Relaxed structures: GaAl4P5

In GaAl4P5 at 0.5 GPa, every Al atom was replaced by B or In. Each began in the structure of GaAl4P5, and the atoms and the lattice relaxed at 0.5 GPa within its symmetry.

GaAl4P5 (Imm2), at 0.5 GPa, relaxed in revTPSS (VASP):
{"group": "Imm2", "cell": {"a": 3.868, "b": 19.329, "c": 5.462}, "sites": [["Al", "4d", 0, 0.0998, 0], ["Al", "4d", 0, 0.3002, 0.9998], ["Ga", "2b", 0, 0.5, 0.9999], ["P", "2a", 0, 0, 0.2502], ["P", "4d", 0, 0.2, 0.2498], ["P", "4d", 0, 0.4001, 0.2504]]}

GaB4P5 (Imm2), at 0.5 GPa, relaxed in PBEsol (VASP):
{"group": "Imm2", "cell": {"a": 3.296, "b": 16.661, "c": 4.712}, "sites": [["B", "4d", 0, 0.1069, 0.9997], ["B", "4d", 0, 0.2943, 0.0037], ["Ga", "2b", 0, 0.5, 0.0031], ["P", "2a", 0, 0, 0.183], ["P", "4d", 0, 0.2002, 0.2618], ["P", "4d", 0, 0.3853, 0.2667]]}

GaB4P5 (Imm2), at 0.5 GPa, relaxed in PBE (CP2K):
{"group": "Imm2", "cell": {"a": 3.323, "b": 16.793, "c": 4.752}, "sites": [["B", "4d", 0, 0.1071, 0.0005], ["B", "4d", 0, 0.2944, 0.9952], ["Ga", "2b", 0, 0.5, 0.9985], ["P", "2a", 0, 0, 0.8182], ["P", "4d", 0, 0.2002, 0.7379], ["P", "4d", 0, 0.3852, 0.733]]}

GaIn4P5 (Imm2), at 0.5 GPa, relaxed in PBEsol (VASP):
{"group": "Imm2", "cell": {"a": 4.081, "b": 20.433, "c": 5.776}, "sites": [["Ga", "2b", 0, 0.5, 0.0032], ["In", "4d", 0, 0.0962, 0.0012], ["In", "4d", 0, 0.3028, 0.9985], ["P", "2a", 0, 0, 0.2808], ["P", "4d", 0, 0.1998, 0.2418], ["P", "4d", 0, 0.4064, 0.2415]]}

GaIn4P5 (Imm2), at 0.5 GPa, relaxed in revTPSS (VASP):
{"group": "Imm2", "cell": {"a": 4.104, "b": 20.565, "c": 5.815}, "sites": [["Ga", "2b", 0, 0.5, 0.0041], ["In", "4d", 0, 0.0959, 0.0015], ["In", "4d", 0, 0.303, 0.9981], ["P", "2a", 0, 0, 0.2827], ["P", "4d", 0, 0.1998, 0.2408], ["P", "4d", 0, 0.4066, 0.2412]]}

GaIn4P5 (Imm2), at 0.5 GPa, relaxed in PBE (CP2K):
{"group": "Imm2", "cell": {"a": 4.144, "b": 20.751, "c": 5.868}, "sites": [["Ga", "2b", 0, 0.5, 0.9961], ["In", "4d", 0, 0.0962, 0.9988], ["In", "4d", 0, 0.3027, 0.0018], ["P", "2a", 0, 0, 0.7195], ["P", "4d", 0, 0.1998, 0.7581], ["P", "4d", 0, 0.4063, 0.7585]]}
